Relaxed structures: AgIn4Bi

The amount of Pb in AgIn4Bi was varied, by putting it in place of one In atom (site 3 of 4) in cells of 24, 12 and 6 atoms. In each cell the atoms and the lattice relaxed.

AgIn4Bi (Pm), relaxed in OFR2 (VASP):
{"group": "Pm", "cell": {"a": 6.614, "b": 3.479, "c": 6.614, "beta": 93.3}, "sites": [["Ag", "1b", 0.9, 0.5, 0.3417], ["Bi", "1b", 0.5304, 0.5, 0.025], ["In", "1a", 0.2792, 0, 0.3377], ["In", "1a", 0.6731, 0, 0.5975], ["In", "1a", 0.9491, 0, 0.9963], ["In", "1b", 0.1682, 0.5, 0.7018]]}

AgIn4Bi (Pm), relaxed in HISS (our DFT code):
{"group": "Pm", "cell": {"a": 6.552, "b": 3.423, "c": 6.965, "beta": 93.72}, "sites": [["Ag", "1b", 0.8913, 0.5, 0.3413], ["Bi", "1b", 0.529, 0.5, 0.0194], ["In", "1a", 0.2853, 0, 0.3346], ["In", "1a", 0.6685, 0, 0.6107], ["In", "1a", 0.958, 0, 0.9996], ["In", "1b", 0.1679, 0.5, 0.6943]]}

AgIn4Bi (Pm), relaxed in HSE06 (our DFT code):
{"group": "Pm", "cell": {"a": 6.498, "b": 3.448, "c": 7.053, "beta": 92.76}, "sites": [["Ag", "1b", 0.8875, 0.5, 0.3416], ["Bi", "1b", 0.5287, 0.5, 0.0168], ["In", "1a", 0.2872, 0, 0.3335], ["In", "1a", 0.6677, 0, 0.6133], ["In", "1a", 0.9619, 0, 0.0029], ["In", "1b", 0.1671, 0.5, 0.6919]]}

Pb substituting for In (site 3 of 4) in AgIn4Bi (Pm), 6.25% Pb, relaxed in PBEsol (our DFT code) (doubtful: the cells may differ in a second way, such as a distortion that only some of them made, so their differences needn't come from the stated change):
24
Lattice="-7.1796 0 5.5648 6.5346 -6.9503 1.0616 6.5346 6.9503 1.0616" pbc="T T T"
In 0.445 0 0.115
Bi 3.062 -1.771 0.718
Bi 3.062 1.771 0.718
In 6.977 0 1.188
Bi 9.59 -1.757 1.774
Bi 9.59 1.757 1.774
In -1.923 0 1.899
Ag 0.415 -1.941 2.344
Ag 0.415 1.941 2.344
In 4.565 0 2.977
In 4.45 -3.484 3.058
In 4.45 3.484 3.058
Ag 6.94 -1.977 3.401
Ag 6.94 1.977 3.401
In 1.656 0 4.143
In 1.784 -3.45 4.395
In 1.784 3.45 4.395
In -1.561 -1.64 4.474
In -1.561 1.64 4.474
Pb 8.246 0 5.26
In 4.968 -1.642 5.53
In 4.968 1.642 5.53
In -0.381 -3.485 6.548
In -0.381 3.485 6.548

Pb substituting for In (site 3 of 4) in AgIn4Bi (Pm), 6.25% Pb, relaxed in r2SCAN (our DFT code) (doubtful: the cells may differ in a second way, such as a distortion that only some of them made, so their differences needn't come from the stated change):
24
Lattice="-7.2727 0 5.5637 6.6134 -7.1248 1.0537 6.6134 7.1248 1.0537" pbc="T T T"
In 0.545 0 0.189
Bi 3.12 -1.877 0.671
Bi 3.12 1.877 0.671
In 7.14 0 1.249
Bi 9.72 -1.846 1.727
Bi 9.72 1.846 1.727
In -1.968 0 1.843
Ag 0.423 -2.03 2.339
Ag 0.423 2.03 2.339
In 4.584 0 2.91
In 4.481 -3.566 3.125
In 4.481 3.566 3.125
Ag 7.018 -2.05 3.382
Ag 7.018 2.05 3.382
In 1.641 0 4.108
In 1.778 -3.552 4.412
In 1.778 3.552 4.412
In -1.538 -1.594 4.48
In -1.538 1.594 4.48
Pb 8.306 0 5.221
In 5.067 -1.59 5.53
In 5.067 1.59 5.53
In -0.503 -3.571 6.511
In -0.503 3.571 6.511

Pb substituting for In (site 3 of 4) in AgIn4Bi (Pm), 6.25% Pb, relaxed in HISS (our DFT code) (doubtful: the cells may differ in a second way, such as a distortion that only some of them made, so their differences needn't come from the stated change):
24
Lattice="-7.2306 0 5.6277 6.5723 -7.0304 1.0623 6.5723 7.0304 1.0623" pbc="T T T"
In 0.46 0 0.113
Bi 3.086 -1.814 0.693
Bi 3.086 1.814 0.693
In 7.029 0 1.18
Bi 9.649 -1.787 1.755
Bi 9.649 1.787 1.755
In -1.96 0 1.898
Ag 0.438 -1.951 2.377
Ag 0.438 1.951 2.377
In 4.575 0 2.966
In 4.462 -3.524 3.082
In 4.462 3.524 3.082
Ag 6.991 -1.991 3.422
Ag 6.991 1.991 3.422
In 1.689 0 4.251
In 1.794 -3.508 4.472
In -1.579 -1.645 4.51
In -1.579 1.645 4.51
In 1.794 3.508 4.472
Pb 8.288 0 5.346
In 4.985 -1.641 5.564
In 4.985 1.641 5.564
In -0.439 -3.534 6.602
In -0.439 3.534 6.602

Pb substituting for In (site 3 of 4) in AgIn4Bi (Pm), 6.25% Pb, relaxed in HSE06 (our DFT code) (doubtful: the cells may differ in a second way, such as a distortion that only some of them made, so their differences needn't come from the stated change):
24
Lattice="-7.263 0 5.6661 6.5978 -7.0393 1.0646 6.5978 7.0393 1.0646" pbc="T T T"
In 0.453 0 0.111
Bi 3.094 -1.811 0.7
Bi 3.094 1.811 0.7
In 7.044 0 1.183
Bi 9.685 -1.783 1.757
Bi 9.685 1.783 1.757
In -1.97 0 1.91
Ag 0.437 -1.949 2.394
Ag 0.437 1.949 2.394
In 4.588 0 2.983
In 4.478 -3.528 3.085
In 4.478 3.528 3.085
Ag 7.021 -1.987 3.444
Ag 7.021 1.987 3.444
In 1.693 0 4.273
In 1.796 -3.509 4.493
In -1.594 -1.663 4.535
In -1.594 1.663 4.535
In 1.796 3.509 4.493
Pb 8.328 0 5.378
In 5.001 -1.659 5.591
In 5.001 1.659 5.591
In -0.427 -3.535 6.657
In -0.427 3.535 6.657

Pb substituting for In (site 3 of 4) in AgIn4Bi (Pm), 12.5% Pb, relaxed in PBEsol (our DFT code) (doubtful: the cells may differ in a second way, such as a distortion that only some of them made, so their differences needn't come from the stated change):
12
Lattice="0 6.9161 0 -6.632 3.4581 -1.0746 -0.6416 -3.4581 6.6071" pbc="T T T"
In -6.223 6.916 -0.933
Bi -3.559 1.799 -0.357
Bi -3.559 5.117 -0.357
Ag -6.21 1.966 1.278
Ag -6.21 4.95 1.278
In -2.083 0 1.836
In -1.935 3.458 2.011
Pb -4.905 6.916 3.101
In -4.724 3.458 3.315
In -1.606 -1.611 4.459
In -1.606 1.611 4.459
In -7.012 0 5.426

Pb substituting for In (site 3 of 4) in AgIn4Bi (Pm), 12.5% Pb, relaxed in r2SCAN (our DFT code) (doubtful: the cells may differ in a second way, such as a distortion that only some of them made, so their differences needn't come from the stated change):
12
Lattice="0 7.3259 0 -6.5382 3.663 -0.9477 -0.7519 -3.663 6.564" pbc="T T T"
In -6.111 7.326 -0.748
Bi -3.518 1.97 -0.319
Bi -3.518 5.356 -0.319
Ag -6.144 2.138 1.376
Ag -6.144 5.188 1.376
In -2.146 0 1.83
In -1.914 3.663 2.084
Pb -4.976 7.326 3.13
In -4.701 3.663 3.438
In -1.622 -1.639 4.437
In -1.622 1.639 4.437
In -7.111 7.326 5.463

Pb substituting for In (site 3 of 4) in AgIn4Bi (Pm), 12.5% Pb, relaxed in HISS (our DFT code) (doubtful: the cells may differ in a second way, such as a distortion that only some of them made, so their differences needn't come from the stated change):
12
Lattice="0 6.9787 0 -6.6766 3.4894 -1.0788 -0.6527 -3.4894 6.6752" pbc="T T T"
In -6.254 6.979 -0.978
Bi -3.572 1.832 -0.369
Bi -3.572 5.147 -0.369
Ag -6.247 1.968 1.3
Ag -6.247 5.011 1.3
In -2.127 0 1.861
In -1.939 3.489 2.021
Pb -4.939 6.979 3.187
In -4.732 3.489 3.377
In -1.642 -1.636 4.502
In -1.642 1.636 4.502
In -7.085 0 5.491

Pb substituting for In (site 3 of 4) in AgIn4Bi (Pm), 12.5% Pb, relaxed in HSE06 (our DFT code) (doubtful: the cells may differ in a second way, such as a distortion that only some of them made, so their differences needn't come from the stated change):
12
Lattice="0 7.1799 0 -6.5089 3.59 -0.9734 -0.7533 -3.59 6.7486" pbc="T T T"
In -6.103 7.18 -0.828
Bi -3.485 1.914 -0.323
Bi -3.485 5.266 -0.323
Ag -6.095 2.076 1.423
Ag -6.095 5.104 1.423
In -2.161 0 1.89
In -1.905 3.59 2.091
Pb -4.935 7.18 3.313
In -4.654 3.59 3.547
In -1.657 -1.645 4.529
In -1.657 1.645 4.529
In -7.096 0 5.658

Pb substituting for In (site 3 of 4) in AgIn4Bi (Pm), 25% Pb, relaxed in PBEsol (our DFT code):
6
Lattice="0 3.3976 0 6.6032 0 1.1546 0.5785 0 -6.8233" pbc="T T T"
Bi 3.643 1.699 -5.985
Ag 1.008 1.699 -4.432
In 5.214 0 -3.7
Pb 2.428 0 -2.367
In 5.618 1.699 -1.094
In 0.333 0 -0.005

Pb substituting for In (site 3 of 4) in AgIn4Bi (Pm), 25% Pb, relaxed in r2SCAN (our DFT code):
6
Lattice="0 3.4972 0 6.6601 0 1.1152 0.6207 0 -6.8028" pbc="T T T"
Bi 3.715 1.749 -5.977
Ag 1.024 1.749 -4.43
In 5.287 0 -3.701
Pb 2.454 0 -2.396
In 5.674 1.749 -1.108
In 0.357 0 -0.008

Pb substituting for In (site 3 of 4) in AgIn4Bi (Pm), 25% Pb, relaxed in OFR2 (VASP):
6
Lattice="0 3.4572 0 6.5938 0 1.1067 0.6109 0 -6.7305" pbc="T T T"
Bi 3.676 1.729 -5.917
Ag 1.02 1.729 -4.38
In 5.227 0 -3.663
Pb 2.43 0 -2.361
In 5.624 1.729 -1.098
In 0.341 0 -0.006

Pb substituting for In (site 3 of 4) in AgIn4Bi (Pm), 25% Pb, relaxed in HISS (our DFT code):
6
Lattice="0 3.4503 0 6.6343 0 1.1306 0.613 0 -6.8625" pbc="T T T"
Bi 3.695 1.725 -6.039
Ag 1.037 1.725 -4.456
In 5.248 0 -3.755
Pb 2.48 0 -2.359
In 5.629 1.725 -1.129
In 0.336 0 -0.024

Pb substituting for In (site 3 of 4) in AgIn4Bi (Pm), 25% Pb, relaxed in HSE06 (our DFT code):
6
Lattice="0 3.4457 0 6.6683 0 1.1602 0.5949 0 -6.9175" pbc="T T T"
Bi 3.684 1.723 -6.082
Ag 1.035 1.723 -4.481
In 5.261 0 -3.781
Pb 2.483 0 -2.369
In 5.656 1.723 -1.124
In 0.336 0 -0.014
